Relaxed structures: MgSnN2

Films of MgSnN2 with (100) faces were cut to different thicknesses. Each has the bulk's composition, and bare surfaces. Indices refer to the conventional cell of the ordered crystal (Pna21). On the hexagonal axes of the simpler crystal in which Mg and Sn aren't told apart, (100) is of the type {10-10}. The in-plane lattice was held at the bulk's, and all atoms relaxed.

The (100) surface of MgSnN2 (Pna21), 5.9 Å film, relaxed in HSE06:
16
Lattice="6.8646 0 0 0 5.462 0 0 0 16.9622" pbc="T T F"
N 2.599 0.669 6.516
N 5.997 0.683 6.622
Mg 2.59 2.615 6.747
Sn 5.976 2.632 6.872
Sn 0.927 0.026 7.294
N 0.85 3.429 7.406
Mg 4.248 5.452 7.361
N 4.273 3.395 7.558
N 0.84 0.664 9.404
N 4.282 0.698 9.556
Mg 0.815 2.721 9.601
Sn 4.359 2.757 9.668
Sn 2.544 5.363 10.09
Mg 6.022 5.346 10.215
N 2.565 3.414 10.34
N 6.031 3.4 10.446

The (100) surface of MgSnN2 (Pna21), 5.9 Å film, relaxed in PBEsol:
16
Lattice="6.8847 0 0 0 5.4771 0 0 0 16.9622" pbc="T T F"
N 2.609 0.666 6.494
N 6.009 0.674 6.631
Mg 2.597 2.623 6.737
Sn 5.994 2.647 6.839
Sn 0.936 0.028 7.307
N 0.858 3.432 7.422
Mg 4.253 5.473 7.384
N 4.282 3.41 7.548
N 0.839 0.671 9.414
N 4.301 0.693 9.54
Mg 0.811 2.734 9.579
Sn 4.379 2.767 9.656
Sn 2.552 5.385 10.123
Mg 6.039 5.362 10.225
N 2.567 3.413 10.331
N 6.051 3.405 10.468

The (100) surface of MgSnN2 (Pna21), 5.9 Å film, relaxed in r2SCAN:
16
Lattice="6.8784 0 0 0 5.4776 0 0 0 16.9622" pbc="T T F"
N 2.608 0.674 6.509
N 6.005 0.677 6.644
Mg 2.594 2.626 6.734
Sn 5.986 2.648 6.824
Sn 0.937 0.025 7.305
N 0.853 3.431 7.415
Mg 4.25 5.468 7.377
N 4.28 3.406 7.547
N 0.841 0.668 9.416
N 4.292 0.692 9.547
Mg 0.81 2.729 9.585
Sn 4.376 2.764 9.657
Sn 2.547 5.387 10.138
Mg 6.034 5.365 10.228
N 2.566 3.416 10.318
N 6.047 3.413 10.454

The (100) surface of MgSnN2 (Pna21), 8.9 Å film, relaxed in HSE06:
24
Lattice="6.8646 0 0 0 5.462 0 0 0 19.9182" pbc="T T F"
N 2.606 0.668 6.509
N 6.029 0.658 6.642
Mg 2.599 2.62 6.699
Sn 6.02 2.608 6.819
Sn 0.97 0.04 7.398
Mg 4.248 0.015 7.418
N 0.865 3.421 7.447
N 4.313 3.393 7.532
N 0.868 0.622 9.443
N 4.277 0.666 9.508
Mg 0.856 2.722 9.532
Sn 4.299 2.725 9.54
N 2.588 3.397 10.411
Sn 2.566 5.456 10.378
Mg 6.008 5.453 10.386
N 5.997 3.353 10.475
N 2.552 0.662 12.386
N 5.999 0.69 12.471
Mg 2.617 2.746 12.501
Sn 5.895 2.771 12.521
Sn 0.844 5.339 13.1
Mg 4.265 5.351 13.219
N 0.836 3.389 13.276
N 4.259 3.399 13.41

The (100) surface of MgSnN2 (Pna21), 8.9 Å film, relaxed in PBEsol:
24
Lattice="6.8847 0 0 0 5.4771 0 0 0 19.9182" pbc="T T F"
N 2.617 0.666 6.489
N 6.039 0.655 6.647
Mg 2.607 2.629 6.691
Sn 6.039 2.625 6.792
Sn 0.976 0.043 7.399
Mg 4.257 0.015 7.425
N 0.877 3.429 7.454
N 4.317 3.411 7.522
N 0.865 0.628 9.448
N 4.293 0.657 9.504
Mg 0.856 2.727 9.524
Sn 4.314 2.729 9.533
N 2.591 3.395 10.414
Sn 2.571 5.468 10.386
Mg 6.029 5.465 10.394
N 6.019 3.366 10.47
N 2.567 0.672 12.397
N 6.007 0.69 12.465
Mg 2.627 2.754 12.493
Sn 5.909 2.781 12.519
Sn 0.845 5.364 13.126
Mg 4.278 5.368 13.228
N 0.846 3.394 13.271
N 4.268 3.405 13.43

The (100) surface of MgSnN2 (Pna21), 8.9 Å film, relaxed in r2SCAN:
24
Lattice="6.8784 0 0 0 5.4776 0 0 0 19.9182" pbc="T T F"
N 2.615 0.675 6.504
N 6.033 0.66 6.655
Mg 2.603 2.633 6.685
Sn 6.03 2.628 6.781
Sn 0.974 0.041 7.398
Mg 4.254 0.013 7.421
N 0.871 3.428 7.45
N 4.314 3.408 7.522
N 0.865 0.625 9.449
N 4.289 0.655 9.507
Mg 0.855 2.723 9.525
Sn 4.31 2.725 9.532
N 2.589 3.394 10.411
Sn 2.568 5.464 10.386
Mg 6.024 5.462 10.393
N 6.013 3.363 10.47
N 2.564 0.669 12.396
N 6.008 0.689 12.468
Mg 2.625 2.752 12.497
Sn 5.904 2.78 12.52
Sn 0.848 5.367 13.137
Mg 4.275 5.372 13.233
N 0.845 3.399 13.263
N 4.263 3.414 13.414

The (100) surface of MgSnN2 (Pna21), 11.8 Å film, relaxed in HSE06:
32
Lattice="6.8646 0 0 0 5.462 0 0 0 22.8742" pbc="T T F"
N 2.598 0.667 6.505
N 6.019 0.656 6.653
Mg 2.589 2.62 6.685
Sn 6.012 2.606 6.818
Sn 0.967 0.044 7.41
Mg 4.234 0.016 7.435
N 0.857 3.422 7.451
N 4.301 3.391 7.532
N 0.861 0.621 9.446
N 4.256 0.652 9.517
Mg 0.854 2.722 9.517
Sn 4.268 2.705 9.525
Sn 2.542 0.003 10.436
Mg 6.005 0.003 10.417
N 2.581 3.392 10.435
N 5.972 3.358 10.465
N 2.539 0.627 12.409
N 6.013 0.661 12.439
Sn 5.974 2.734 12.438
Mg 2.573 2.734 12.457
Sn 0.836 5.436 13.349
N 0.823 3.383 13.357
N 4.294 3.352 13.428
Mg 4.287 5.453 13.358
N 0.869 0.66 15.342
N 4.289 0.691 15.424
Mg 0.802 2.747 15.439
Sn 4.399 2.775 15.464
Sn 2.58 5.337 16.056
N 2.587 3.387 16.222
Mg 6.021 5.351 16.189
N 6.03 3.398 16.369

The (100) surface of MgSnN2 (Pna21), 11.8 Å film, relaxed in PBEsol:
32
Lattice="6.8847 0 0 0 5.4771 0 0 0 22.8742" pbc="T T F"
N 2.61 0.666 6.482
N 6.03 0.654 6.656
Mg 2.597 2.631 6.673
Sn 6.031 2.624 6.794
Sn 0.973 0.048 7.408
Mg 4.243 0.019 7.439
N 0.87 3.43 7.453
N 4.306 3.41 7.522
N 0.858 0.627 9.45
N 4.274 0.644 9.511
Mg 0.854 2.727 9.508
Sn 4.283 2.709 9.518
Sn 2.549 0 10.437
N 2.582 3.393 10.435
Mg 6.023 5.476 10.419
N 5.996 3.372 10.457
N 2.553 0.633 12.417
N 6.025 0.655 12.439
Sn 5.992 2.738 12.438
Mg 2.581 2.737 12.455
N 0.832 3.382 13.363
N 4.3 3.365 13.424
Sn 0.84 5.447 13.356
Mg 4.297 5.466 13.367
N 0.863 0.672 15.353
N 4.312 0.692 15.421
Mg 0.801 2.757 15.435
Sn 4.415 2.787 15.466
Sn 2.588 5.362 16.081
N 2.587 3.393 16.219
Mg 6.039 5.369 16.201
N 6.052 3.405 16.392

The (100) surface of MgSnN2 (Pna21), 11.8 Å film, relaxed in r2SCAN:
32
Lattice="6.8784 0 0 0 5.4776 0 0 0 22.8742" pbc="T T F"
N 2.608 0.676 6.498
N 6.025 0.66 6.662
Mg 2.594 2.635 6.67
Sn 6.022 2.627 6.78
Sn 0.971 0.047 7.407
Mg 4.24 0.016 7.434
N 0.863 3.43 7.451
N 4.303 3.408 7.522
N 0.858 0.625 9.45
N 4.271 0.643 9.511
Mg 0.853 2.725 9.507
Sn 4.281 2.706 9.517
N 2.582 3.392 10.433
Sn 2.548 5.474 10.436
Mg 6.018 5.473 10.419
N 5.99 3.369 10.459
N 2.551 0.63 12.415
N 6.021 0.653 12.441
Sn 5.987 2.735 12.438
Mg 2.579 2.735 12.455
N 0.831 3.382 13.363
N 4.297 3.364 13.424
Sn 0.841 5.445 13.357
Mg 4.292 5.464 13.367
N 0.864 0.669 15.352
N 4.302 0.692 15.423
Mg 0.801 2.755 15.44
Sn 4.411 2.786 15.467
Sn 2.583 5.366 16.094
N 2.586 3.399 16.213
Mg 6.033 5.374 16.205
N 6.047 3.415 16.376

The (100) surface of MgSnN2 (Pna21), 14.8 Å film, relaxed in HSE06:
40
Lattice="6.8646 0 0 0 5.462 0 0 0 25.8303" pbc="T T F"
N 2.609 0.667 6.509
N 6.028 0.655 6.654
Mg 2.599 2.62 6.686
Sn 6.021 2.605 6.819
Sn 0.976 0.044 7.413
Mg 4.244 0.016 7.442
N 0.866 3.421 7.451
N 4.311 3.39 7.537
N 0.869 0.621 9.447
N 4.266 0.65 9.523
Mg 0.865 2.722 9.512
Sn 4.278 2.702 9.528
Sn 2.548 0.006 10.444
Mg 6.017 0.002 10.432
N 2.59 3.393 10.438
N 5.983 3.356 10.468
N 2.548 0.628 12.411
N 6.034 0.65 12.449
Mg 2.576 2.733 12.445
Sn 6.004 2.715 12.43
Mg 4.289 0.002 13.385
N 0.831 3.381 13.381
N 4.317 3.359 13.419
Sn 0.861 5.446 13.4
N 0.882 0.625 15.362
N 4.275 0.662 15.393
Mg 0.847 2.733 15.398
Sn 4.316 2.737 15.387
N 2.599 3.381 16.307
Sn 2.587 5.433 16.303
Mg 6 5.453 16.318
N 5.996 3.352 16.383
N 2.553 0.659 18.293
N 5.999 0.69 18.38
Mg 2.621 2.747 18.389
Sn 5.889 2.775 18.418
Sn 0.844 5.336 19.011
Mg 4.266 5.351 19.144
N 0.836 3.386 19.176
N 4.256 3.398 19.321

The (100) surface of MgSnN2 (Pna21), 14.8 Å film, relaxed in PBEsol:
40
Lattice="6.8847 0 0 0 5.4771 0 0 0 25.8303" pbc="T T F"
N 2.62 0.666 6.483
N 6.038 0.654 6.654
Mg 2.607 2.631 6.672
Sn 6.039 2.623 6.794
Sn 0.982 0.049 7.407
Mg 4.253 0.019 7.443
N 0.878 3.431 7.45
N 4.316 3.41 7.524
N 0.865 0.627 9.449
N 4.284 0.642 9.515
Mg 0.864 2.728 9.502
Sn 4.292 2.706 9.519
Sn 2.555 0.004 10.441
N 2.591 3.395 10.434
Mg 6.035 5.476 10.431
N 6.006 3.371 10.46
N 2.563 0.633 12.417
N 6.045 0.643 12.447
Mg 2.584 2.737 12.441
Sn 6.021 2.72 12.428
N 0.84 3.382 13.383
N 4.322 3.372 13.414
Sn 0.863 5.458 13.402
Mg 4.301 5.476 13.389
N 0.879 0.632 15.371
N 4.293 0.656 15.396
Mg 0.85 2.738 15.399
Sn 4.329 2.742 15.389
N 2.6 3.381 16.316
Sn 2.593 5.445 16.312
Mg 6.02 5.466 16.329
N 6.02 3.365 16.382
N 2.569 0.672 18.306
N 6.006 0.693 18.38
Mg 2.632 2.758 18.388
Sn 5.902 2.788 18.423
Sn 0.846 5.361 19.037
N 0.846 3.393 19.176
Mg 4.278 5.37 19.159
N 4.265 3.405 19.348

The (100) surface of MgSnN2 (Pna21), 14.8 Å film, relaxed in r2SCAN:
40
Lattice="6.8784 0 0 0 5.4776 0 0 0 25.8303" pbc="T T F"
N 2.618 0.677 6.499
N 6.033 0.661 6.661
Mg 2.603 2.636 6.668
Sn 6.03 2.627 6.779
Sn 0.981 0.049 7.407
Mg 4.249 0.018 7.437
N 0.872 3.432 7.448
N 4.313 3.409 7.524
N 0.866 0.626 9.449
N 4.28 0.642 9.514
Mg 0.863 2.726 9.501
Sn 4.289 2.705 9.517
Sn 2.554 0.001 10.441
N 2.59 3.394 10.433
Mg 6.029 5.474 10.43
N 6 3.368 10.461
N 2.56 0.631 12.416
N 6.04 0.642 12.446
Mg 2.581 2.735 12.441
Sn 6.016 2.718 12.428
N 0.839 3.381 13.384
N 4.319 3.37 13.415
Sn 0.863 5.456 13.402
Mg 4.297 5.474 13.389
N 0.878 0.629 15.37
N 4.288 0.655 15.398
Mg 0.849 2.735 15.401
Sn 4.324 2.74 15.389
N 2.598 3.381 16.316
Sn 2.589 5.443 16.313
Mg 6.016 5.465 16.329
N 6.013 3.365 16.382
N 2.566 0.67 18.306
N 6.007 0.693 18.382
Mg 2.629 2.756 18.393
Sn 5.898 2.788 18.424
Sn 0.848 5.366 19.051
N 0.845 3.399 19.17
Mg 4.275 5.375 19.162
N 4.26 3.416 19.332
